Monoclinic V2OH4 from first principles

V2OH4 was derived from V2OF4 (C2/c) by replacing F by H.

We optimised the atoms and lattice with plane-wave r2SCAN in our DFT code, keeping the symmetry. For comparison we relaxed it with the machine-learned potential PET-OMat-S and the hybrid HISS (our DFT code).

Computing times, on virtual CPUs of a shared AMD EPYC server
Method | k-points | One run
r2SCAN (our DFT code) | 5×5×5 | 31 s on 1 CPU
r2SCAN+rVV10 (our DFT code) | 5×5×5 | 19 s on 1 CPU
HSE06 (VASP) | 3×3×3 | not given
HISS (our DFT code) | 5×5×5 | 52 s on 2 CPUs
PET-OMat-S | n/a | under 1 s on 1 CPU
PBEsol+DMFT (w2dynamics) | 12×12×6 | not given
One run is the wall time to compute the 14-atom cell from scratch, at fixed geometry with those k-points, plus any analysis of its bands, orbitals and charges, which differs between methods. Semilocal runs correct the energies, forces and stresses of HISS (our DFT code) for a coarse k-mesh, and a single run's time leaves them out. DMFT's k-points and times are for primitive cells, which can have fewer atoms, and one run covers its bands and all the iterations of its loop.

The cell's proportions changed by 61% as it relaxed. To within 0.02 Å, the relaxed crystal has the higher symmetry R-3m. In a test of crystals so near a higher symmetry, about one in twenty had stopped over 1 meV per atom short of its minimum. HISS is a doubly range-separated hybrid on PBE, with exact exchange only at middle range.

The crystal is monoclinic (C2/m). Its 14-atom cell in extended XYZ format, in Å:
14
Lattice="6.0379 -1.5341 0.3093 6.0379 1.5341 0.3093 -1.0543 0 5.2156" pbc="T T T"
O 5.247 -0.767 4.221
O 5.774 0.767 1.613
H 7.084 -0.767 2.782
H 3.938 0.767 3.053
H 4.465 -0.767 0.445
H 6.557 0.767 5.389
H 8.203 -0.767 1.198
H 2.818 0.767 4.636
H 3.346 -0.767 2.029
H 7.676 0.767 3.806
V 6.969 -0.767 4.569
V 4.052 0.767 1.266
V 3.525 -0.767 3.874
V 7.496 0.767 1.961

V has 7 H at 1.79 to 1.92 and 1 O at 1.76 Å.

At 0 K, PBEsol in our DFT code finds no imaginary vibration at the zone centre.

Property | Method and value
Formation energy (eV/atom) | r2SCAN gives −0.553
Volume per atom (Å³) | r2SCAN gives 6.97, PET-OMat-S gives 8.39, HISS gives 6.70
Bulk modulus (GPa) | r2SCAN gives 153, PET-OMat-S gives 74
Shear modulus (GPa) | r2SCAN gives 81, PET-OMat-S gives 38
Debye temperature from elasticity (K) | r2SCAN gives 768, PET-OMat-S gives 541

It has no band gap in r2SCAN. It has none in HISS either. Dynamical mean-field theory (PBEsol+DMFT in w2dynamics; U = 5.8 eV and J = 0.64 eV on V d; a static U of 8 eV on O p) describes the paramagnet at 600 K. Such results depend on U and J, and some true Mott insulators stay metals. The paramagnet is a Fermi liquid. It has a mass enhancement of 1.6 and no large unscreened d moment.